Computed properties of Cu4TiSe4 (I-42m)

This crystal was built from Cu4TiS4 (I-42m) by replacing S by Se.

How was it computed?
Our DFT code relaxed the cell in r2SCAN, with our DFT code's soft PAW datasets, plane waves to 500 eV, Gaussian smearing of 0.02 eV. That geometry also served for the hybrid HSE06 (our DFT code).

Computing times, on virtual CPUs of a shared AMD EPYC server
Method | k-points | One run
r2SCAN (our DFT code) | 7×7×7 | 88 s on 1 CPU
SCAN (GPAW) | 7×7×7 | not given
HLE17 (VASP) | 7×7×7 | not given
HSE06 (our DFT code) | 4×4×4 | 76 s on 2 CPUs
HISS+SOC (our DFT code) | 4×4×4 | 3.8 min on 8 CPUs
One run is the wall time to compute the 9-atom cell from scratch, at fixed geometry with those k-points, plus any analysis of its bands, orbitals and charges, which differs between methods.

For the thermal conductivity, force constants were fitted to randomly displaced supercells, with k-meshes of their own, for the phonons' Boltzmann equation with three-phonon, four-phonon and isotope scattering. The crystal is perfect, ordered and at its 0 K volume, and conduction and scattering by electrons are left out. With r2SCAN or PBEsol, half of about 90 measured crystals came within a fifth and nine in ten within a factor of 2, not counting the softest and most anharmonic, for which no value is given. A learned potential lacks long-range dipole forces, and is typically 10 to 25% from DFT.

Where are the atoms?
The crystal is tetragonal (I-42m). Its primitive cell in fractional coordinates:
a, b, c = 6.876, 6.876, 6.876 Å; α, β, γ = 131.73°, 131.73°, 70.65°
Se 0.8752 0.3746 0
Se 0.6254 0.6254 0.5007
Se 0.3746 0.8752 0
Se 0.1248 0.1248 0.4993
Ti 0 0 0
Cu 0 0.5 0.5
Cu 0.5 0 0.5
Cu 0.2468 0.2468 0
Cu 0.7532 0.7532 0

What is known of its stability?
At 0 K, r2SCAN finds no imaginary vibration at the zone centre.

What does the calculation predict?
Property | Method and value
Band gap (eV) | r2SCAN gives 1.42, HSE06 gives 2.09
Formation energy (eV/atom) | r2SCAN gives −0.586
Volume per atom (Å³) | r2SCAN gives 19.71
Mean lattice thermal conductivity at 300 K (W/(m K)) | r2SCAN gives 3.28

In r2SCAN the gap is indirect; the valence edge is mainly Se p and Cu d; the conduction edge is mainly Ti d. The machine-learned potential PET-OMat-S disagrees on the mean lattice thermal conductivity at 300 K, giving 2.10 W/(m K).

What has been measured?
A sample of this composition has been made, with a cell that fits F-43c (Chen et al., 2018).